Relaxed structures: MgGeO3

A uniaxial stress strained MgGeO3 along [0001]. Positive strain is tensile. The atoms and the rest of the lattice relaxed, so that the only stress is the imposed one.

MgGeO3 (R-3), relaxed in r2SCAN (VASP):
{"group": "R-3", "cell": {"a": 4.945, "c": 13.728}, "sites": [["Ge", "6c", 0, 0, 0.3465], ["Mg", "6c", 0, 0, 0.1418], ["O", "18f", 0.018, 0.6425, 0.9224]]}

MgGeO3 (R-3), -0.5% uniaxial strain along [0001], relaxed in r2SCAN (VASP):
{"group": "R-3", "cell": {"a": 4.949, "c": 13.659}, "sites": [["Ge", "6c", 0, 0, 0.3467], ["Mg", "6c", 0, 0, 0.1417], ["O", "18f", 0.0182, 0.3756, 0.9222]]}

MgGeO3 (R-3), +0.5% uniaxial strain along [0001], relaxed in r2SCAN (VASP):
{"group": "R-3", "cell": {"a": 4.941, "c": 13.797}, "sites": [["Ge", "6c", 0, 0, 0.3462], ["Mg", "6c", 0, 0, 0.142], ["O", "18f", 0.0179, 0.3755, 0.9225]]}

MgGeO3 (R-3), +1% uniaxial strain along [0001], relaxed in r2SCAN (VASP):
{"group": "R-3", "cell": {"a": 4.937, "c": 13.865}, "sites": [["Ge", "6c", 0, 0, 0.346], ["Mg", "6c", 0, 0, 0.1421], ["O", "18f", 0.0178, 0.6424, 0.9227]]}

MgGeO3 (R-3), +1% uniaxial strain along [0001], other dimensions held, relaxed in r2SCAN (VASP):
{"group": "R-3", "cell": {"a": 4.945, "c": 13.865}, "sites": [["Ge", "6c", 0, 0, 0.346], ["Mg", "6c", 0, 0, 0.1419], ["O", "18f", 0.0178, 0.6423, 0.9227]]}
